Computed properties of VCoIrSi3 (R3m)

VCoIrSi3 was derived from VCo2Si3 (R3m; itself made from CoSi2 by substitution) by making a 1 + 1 superlattice of Co and Ir (0001) planes (on the ordered crystal's own axes).

Method
The geometry is from r2SCAN (VASP, 500 eV cutoff) under symmetry constraints. Single-point runs followed with RPA@r2SCAN (VASP). Values from PBEsol (VASP) and the machine-learned potential SevenNet-0 follow a separate relaxation.

Computing times, on virtual CPUs of a shared Intel Xeon server
Method | k-points | One run
r2SCAN (VASP) | 11×11×11 | not given
r2SCAN (GPAW) | 11×11×11 | 10 min on 8 CPUs
PBEsol (VASP) | 11×11×11 | not given
mBEEF (VASP) | 11×11×11 | not given
r2SCAN+rVV10 (VASP) | 11×11×11 | not given
RPA@r2SCAN (VASP) | n/a | not given
SevenNet-0 | n/a | under 1 s on 1 CPU
One run is the wall time to compute the 6-atom cell from scratch, at fixed geometry with those k-points, plus any analysis of its bands, orbitals and charges, which differs between methods. The RPA's time for a cell covers about twenty starts of its program, on the primitive cell and several k-meshes, which count as one run.

The properties listed below are for a state with no moment on Co. The RPA's numerical error is about 5 meV per atom in a crystal with a clear gap and 15 in one without, or at times three times that, so it doesn't resolve smaller differences. Its formation energies count from magnetic elements whose own energies can be 0.1 to 0.2 eV per atom off. The density of states is a broadened average over interpolated bands, and can be 20% or more from the value at the Fermi level itself.

Structure
{"space_group": "R3m (No. 160, hexagonal axes)", "abc_angstrom": [3.906, 3.906, 19.33], "angles": [90, 90, 120], "sites": [["Si", "3a", 0, 0, 0.8704], ["Si", "3a", 0, 0, 0.3806], ["Si", "3a", 0, 0, 0.1278], ["V", "3a", 0, 0, 0.621], ["Ir", "3a", 0, 0, 0.9998], ["Co", "3a", 0, 0, 0.5003]]}

Properties
Method | Formation energy (eV/atom) | Volume per atom (Å³) | Density of states within 0.4 eV of E_F (states/eV per atom)
r2SCAN | −0.478 | 14.19 | 0.56
PBEsol | −0.520 | 14.09 | 0.60
RPA@r2SCAN | −0.354 | n/a | n/a
SevenNet-0 | −0.453 | 14.45 | n/a

It has no band gap in r2SCAN.

Stability
At 0 K, SevenNet-0 finds it unstable against strain.